Relaxed structures: Al4PAsSb2

Biaxial strain was applied to Al4PAsSb2 in the (100) plane. Positive strain is tensile. Indices refer to the conventional cell of the ordered crystal (Cm). On the hexagonal axes of the simpler crystal in which P and As aren't told apart, (100) is of the type {0001}. The atoms and the rest of the lattice relaxed, so that the only stress is the imposed one.

Al4PAsSb2 (Cm), relaxed in PBEsol (VASP):
{"group": "Cm", "cell": {"a": 13.81, "b": 4.148, "c": 7.181, "beta": 100.0}, "sites": [["Al", "2a", 0.2594, 0.5, 0.2455], ["Al", "2a", 0.2602, 0, 0.7609], ["Al", "2a", 0.486, 0.5, 0.996], ["Al", "2a", 0.4928, 0, 0.497], ["As", "2a", 0.3119, 0, 0.4375], ["P", "2a", 0.3113, 0.5, 0.9368], ["Sb", "2a", 0.0635, 0.5, 0.1846], ["Sb", "2a", 0.0649, 0, 0.6917]]}

Al4PAsSb2 (Cm), relaxed in PBE+D3(BJ) (GPAW):
{"group": "Cm", "cell": {"a": 13.764, "b": 4.134, "c": 7.158, "beta": 100.0}, "sites": [["Al", "2a", 0.2592, 0.5, 0.2453], ["Al", "2a", 0.2601, 0, 0.7611], ["Al", "2a", 0.4861, 0.5, 0.996], ["Al", "2a", 0.4931, 0, 0.4971], ["As", "2a", 0.3118, 0, 0.4376], ["P", "2a", 0.3112, 0.5, 0.9367], ["Sb", "2a", 0.0636, 0.5, 0.1845], ["Sb", "2a", 0.0651, 0, 0.6918]]}

Al4PAsSb2 (Cm), -1% biaxial strain in the (100) plane, relaxed in PBEsol (VASP):
{"group": "Cm", "cell": {"a": 13.88, "b": 4.107, "c": 7.109, "beta": 99.85}, "sites": [["Al", "2a", 0.2588, 0.5, 0.2454], ["Al", "2a", 0.2598, 0, 0.7607], ["Al", "2a", 0.4853, 0.5, 0.9957], ["Al", "2a", 0.4921, 0, 0.4968], ["As", "2a", 0.3123, 0, 0.4378], ["P", "2a", 0.3117, 0.5, 0.9368], ["Sb", "2a", 0.0642, 0.5, 0.1847], ["Sb", "2a", 0.0657, 0, 0.692]]}

Al4PAsSb2 (Cm), +1% biaxial strain in the (100) plane, relaxed in PBEsol (VASP):
{"group": "Cm", "cell": {"a": 13.742, "b": 4.19, "c": 7.253, "beta": 100.15}, "sites": [["Al", "2a", 0.0065, 0.5, 0.5028], ["Al", "2a", 0.0133, 0, 0.0038], ["Al", "2a", 0.2394, 0.5, 0.2389], ["Al", "2a", 0.2402, 0, 0.7544], ["As", "2a", 0.1886, 0.5, 0.5627], ["P", "2a", 0.189, 0, 0.0632], ["Sb", "2a", 0.4359, 0.5, 0.3087], ["Sb", "2a", 0.4372, 0, 0.8156]]}

Al4PAsSb2 (Cm), +2% biaxial strain in the (100) plane, relaxed in PBEsol (VASP):
{"group": "Cm", "cell": {"a": 13.676, "b": 4.231, "c": 7.325, "beta": 100.31}, "sites": [["Al", "2a", 0.0059, 0.5, 0.5026], ["Al", "2a", 0.0126, 0, 0.0035], ["Al", "2a", 0.239, 0.5, 0.2387], ["Al", "2a", 0.2397, 0, 0.7543], ["As", "2a", 0.189, 0.5, 0.563], ["P", "2a", 0.1893, 0, 0.0632], ["Sb", "2a", 0.4366, 0.5, 0.3091], ["Sb", "2a", 0.4379, 0, 0.8157]]}

Al4PAsSb2 (Cm), +2% biaxial strain in the (100) plane, relaxed in PBE+D3(BJ) (GPAW):
{"group": "Cm", "cell": {"a": 13.634, "b": 4.217, "c": 7.301, "beta": 100.3}, "sites": [["Al", "2a", 0.0056, 0.5, 0.5025], ["Al", "2a", 0.0125, 0, 0.0035], ["Al", "2a", 0.2391, 0.5, 0.2385], ["Al", "2a", 0.2398, 0, 0.7546], ["As", "2a", 0.1891, 0.5, 0.5629], ["P", "2a", 0.1894, 0, 0.0633], ["Sb", "2a", 0.4365, 0.5, 0.309], ["Sb", "2a", 0.4379, 0, 0.8157]]}

Al4PAsSb2 (Cm), +2% biaxial strain in the (100) plane, relaxed in r2SCAN (VASP):
{"group": "Cm", "cell": {"a": 13.71, "b": 4.236, "c": 7.335, "beta": 100.28}, "sites": [["Al", "2a", 0.0061, 0.5, 0.5026], ["Al", "2a", 0.0124, 0, 0.0035], ["Al", "2a", 0.2393, 0.5, 0.2391], ["Al", "2a", 0.2401, 0, 0.7541], ["As", "2a", 0.1886, 0.5, 0.563], ["P", "2a", 0.1887, 0, 0.0628], ["Sb", "2a", 0.4368, 0.5, 0.3094], ["Sb", "2a", 0.4381, 0, 0.8155]]}

Al4PAsSb2 (Cm), +2% biaxial strain in the (100) plane, other dimensions held, relaxed in PBEsol (VASP):
{"group": "Cm", "cell": {"a": 13.818, "b": 4.231, "c": 7.325, "beta": 100.2}, "sites": [["Al", "2a", 0.0062, 0.5, 0.5027], ["Al", "2a", 0.013, 0, 0.0036], ["Al", "2a", 0.2395, 0.5, 0.2389], ["Al", "2a", 0.2402, 0, 0.7545], ["As", "2a", 0.1884, 0.5, 0.5628], ["P", "2a", 0.1887, 0, 0.063], ["Sb", "2a", 0.4363, 0.5, 0.309], ["Sb", "2a", 0.4376, 0, 0.8156]]}
